Trigonal Ag4CuCl5 from first principles

This crystal was modelled from Li4CuCl5 (R3m) by replacing Li by Ag.

How was it computed?
HSE06: hybrid DFT (VASP), gave the structure
r2SCAN: meta-GGA DFT (VASP), relaxed for itself
MACE-MPA-0: machine-learned potential, relaxed for itself

Computing times, on virtual CPUs of a shared Intel Xeon server
Method | k-points | One run
HSE06 (VASP) | 4×4×4 | 32 min on 16 CPUs
r2SCAN (VASP) | 7×7×7 | 2.4 min on 16 CPUs
MGGAC (VASP) | 7×7×7 | 6.3 min on 6 CPUs
TPSS (VASP) | 7×7×7 | 14 min on 6 CPUs
B3LYP (VASP) | 4×4×4 | 17 min on 16 CPUs
MACE-MPA-0 | n/a | under 1 s on 1 CPU
One run is the wall time to compute the 10-atom cell from scratch, at fixed geometry with those k-points, plus any analysis of its bands, orbitals and charges, which differs between methods. Semilocal runs correct the energies, forces and stresses of HSE06 (VASP) for a coarse k-mesh, and a single run's time leaves them out.

A machine-learned potential finds that this structure, once disturbed, distorts and gains at least 11 meV per atom. The HSE06 k-mesh is coarse, which can put its gap about 0.05 eV off.

What does the calculation predict?
Property | HSE06 | r2SCAN | MACE-MPA-0
Band gap (eV) | 2.05 | 0.50 | n/a
Formation energy (eV/atom) | −0.595 | −0.557 | −0.528
Volume per atom (Å³) | 25.88 | 24.42 | 26.14
Bulk modulus (GPa) | n/a | n/a | 31
Harmonic-mean electron mass (m_e) | n/a | 0.298 | n/a

In HSE06 the gap is direct; the valence edge is mainly Cu d; the conduction edge is mainly Ag s and Cl s.

What is known of its stability?
At 0 K, MACE-MPA-0 finds no imaginary vibration in a supercell of 40 atoms.

Where are the atoms?
The crystal is trigonal (R3m). Its primitive cell in POSCAR format:
Ag4CuCl5
1.0
-2.0637 3.5745 0
2.0637 3.5745 0
2.0637 -1.1915 -17.542
Ag Cl Cu
4 5 1
Direct
0.0048 0.9976 0.0072
0.3945 0.8027 0.5918
0.8101 0.5949 0.2152
0.1997 0.4001 0.7996
0.1027 0.9487 0.154
0.4925 0.7538 0.7387
0.9081 0.546 0.3621
0.2976 0.3512 0.9463
0.6876 0.1562 0.5313
0.5985 0.2008 0.3977